HfVCN (Pmn21)

This crystal was modelled from HfMoCN (Pmn21; itself made from MoN by substitution) by replacing Mo by V.

The DFT code relaxed the cell in r2SCAN, with the DFT code's soft PAW datasets, plane waves to 500 eV, Gaussian smearing of 0.1 eV. That geometry also served for the hybrid HSE06. A copy was also relaxed with PBEsol and the machine-learned potential PET-MAD-S 1.6.

Computing times, on virtual CPUs of a shared AMD EPYC server
Method | k-points | One run
r2SCAN | 12×7×7 | 80 s on 1 CPU
PBEsol | 12×7×7 | 70 s on 1 CPU
r2SCAN+D3(BJ) | 12×7×7 | 51 s on 1 CPU
HSE06 | 10×6×6 | 80 s on 4 CPUs
PET-MAD-S 1.6 | n/a | under 1 s on 1 CPU
One run is the wall time to compute the 8-atom cell from scratch, at fixed geometry with those k-points, plus any analysis of its bands, orbitals and charges, which differs between methods.

The formation energy's elemental references include diamond-cubic C. HSE06 tends to make a metal's bands too wide and its moments too large, so a GGA is often nearer to measurement. The density of states is a broadened average over interpolated bands, and can be 20% or more from the value at the Fermi level itself.

Property | r2SCAN | HSE06 | PBEsol | PET-MAD-S 1.6
Formation energy (eV/atom) | −0.878 | n/a | −0.826 | −0.900
Volume per atom (Å³) | 10.86 | n/a | 10.65 | 10.94
Bulk modulus (GPa) | n/a | n/a | 248 | 240
Density of states at E_F (states/eV per atom) | 0.30 | 0.13 | 0.34 | n/a
Shear modulus (GPa) | n/a | n/a | 106 | 107
Debye temperature from elasticity (K) | n/a | n/a | 493 | 498
Highest phonon at Γ (cm⁻¹) | n/a | n/a | 779 | 763

It has no band gap in r2SCAN, and the states at the Fermi level are mainly V d and Hf d. It has none in HSE06 either.

At 0 K, PBEsol finds no imaginary vibration in a supercell of 128 atoms.

data_HfVCN
_symmetry_space_group_name_H-M 'Pmn21'
_symmetry_Int_Tables_number 31
_cell_length_a 3.02
_cell_length_b 5.759
_cell_length_c 4.996
_cell_angle_alpha 90
_cell_angle_beta 90
_cell_angle_gamma 90
loop_
_atom_site_label
_atom_site_fract_x
_atom_site_fract_y
_atom_site_fract_z
C1 0 0.5256 0.6366
N1 0 0.0907 0.4443
V1 0 0.6821 0.9634
Hf1 0 0.1905 0.9557